Tetragonal MgCd5As4 from first principles

The starting structure is that of Cd3As2 (Pn-3m), with 1/6 of the Cd replaced by Mg in one ordered arrangement.

How was it computed?
The geometry is from PBE (VASP, 450 eV cutoff) under symmetry constraints. Values from the machine-learned potential PET-OMAD-S follow a separate relaxation.

Computing times, on virtual CPUs of a shared server
Method | k-points | One run
PBE (VASP) | 5×5×5 | 2.1 min on 1 CPU
rSCAN (VASP) | 5×5×5 | 3.8 min on 2 CPUs
HSE06 (VASP) | 3×3×3 | 4 min on 6 CPUs
PET-OMAD-S | n/a | under 1 s on 1 CPU
One run is the wall time to compute the 10-atom cell from scratch, at fixed geometry with those k-points, plus any analysis of its bands, orbitals and charges, which differs between methods.

A machine-learned potential finds that this structure, once disturbed, distorts and gains at least 117 meV per atom.

Where are the atoms?
The crystal is tetragonal (P-42m). Its primitive cell in JSON:
{"lattice_angstrom": [[6.4171, 0.0, 0.0], [0.0, 6.4171, 0.0], [0.0, 0.0, 6.4324]], "species": ["Mg", "As", "As", "As", "As", "Cd", "Cd", "Cd", "Cd", "Cd"], "fractional": [[0.0, 0.0, 0.5], [0.2418, 0.2418, 0.7511], [0.7582, 0.7582, 0.7511], [0.7582, 0.2418, 0.2489], [0.2418, 0.7582, 0.2489], [0.5, 0.5, 0.0], [0.5, 0.0, 0.5], [0.0, 0.5, 0.0], [0.5, 0.0, 0.0], [0.0, 0.5, 0.5]]}

What does the calculation predict?
Property | PBE | PET-OMAD-S
Formation energy (eV/atom) | −0.021 | 0.023
Volume per atom (Å³) | 26.49 | 25.10

It has no band gap in PBE.

What is known of its stability?
At 0 K, PET-OMAD-S finds it unstable, with imaginary vibration at the zone centre (down to 61i cm⁻¹).